Computed properties of NbSn3Se8 (P3m1)

This crystal was derived from MoSn3S8 (P3m1; itself made from SnS2 by substitution) by replacing S by Se, then replacing Mo by Nb.

Method
The geometry is from r2SCAN+rVV10 (VASP, 450 eV cutoff) under symmetry constraints. Single-point runs followed with the hybrid HSE06 (VASP) and LDA (GPAW). Values from rev-vdW-DF2 (Quantum ESPRESSO) follow a separate relaxation.

Computing times, on virtual CPUs of a shared Intel Xeon server
Method | k-points | One run
r2SCAN+rVV10 (VASP) | 10×10×1 | not given
rev-vdW-DF2 (Quantum ESPRESSO) | 10×10×1 | 3.1 min on 8 CPUs
LDA (GPAW) | 10×10×1 | not given
MS1 (VASP) | 10×10×1 | not given
HSE06 (VASP) | 10×10×1 | not given
PBEsol+DMFT (w2dynamics) | 10×10×2 | not given
One run is the wall time to compute the 12-atom cell from scratch, at fixed geometry with those k-points, plus any analysis of its bands, orbitals and charges, which differs between methods. HSE06 (VASP) takes its exact exchange from every second k-point along each axis. DMFT's k-points and times are for primitive cells, which can have fewer atoms, and one run covers its bands and all the iterations of its loop.

HSE06 tends to make a metal's bands too wide and its moments too large, so a GGA is often nearer to measurement. The density of states is a broadened average over interpolated bands, and can be 20% or more from the value at the Fermi level itself. A review of the runs doubts the density of states, as the average over energy may be far from the value at the Fermi level itself, and can even change the other way.

Structure
The crystal is trigonal (P3m1). Its primitive cell in POSCAR format:
NbSn3Se8
1.0
3.7525 0 0
-1.8763 3.2498 0
0 0 25.0755
Se Nb Sn
8 1 3
Direct
0 0 0.3738
0.6667 0.3333 0.1247
0.3333 0.6667 0.0023
0.3333 0.6667 0.246
0 0 0.8784
0.6667 0.3333 0.626
0.3333 0.6667 0.4982
0.3333 0.6667 0.7505
0 0 0.0635
0.6667 0.3333 0.31
0.6667 0.3333 0.8145
0 0 0.5622

Properties
Property | Method and value
Formation energy (eV/atom) | r2SCAN+rVV10 gives −0.535, rev-vdW-DF2 gives −0.421
Volume per atom (Å³) | r2SCAN+rVV10 gives 25.48, rev-vdW-DF2 gives 25.42
Density of states within 0.4 eV of E_F (states/eV per atom) | r2SCAN+rVV10 gives 0.22, HSE06 gives 0.16, rev-vdW-DF2 gives 0.27, LDA gives 0.26

It has no band gap in r2SCAN+rVV10, and the states at the Fermi level are mainly Nb d. It has none in HSE06 either. Dynamical mean-field theory (PBEsol+DMFT in w2dynamics; U = 3 eV and J = 0.48 eV on Nb d; a static U of 3 eV on Se p) describes the paramagnet at 600 K. Such results depend on U and J, and some true Mott insulators stay metals. The paramagnet is a Fermi liquid. It has a mass enhancement of 1.2 and no large unscreened d moment.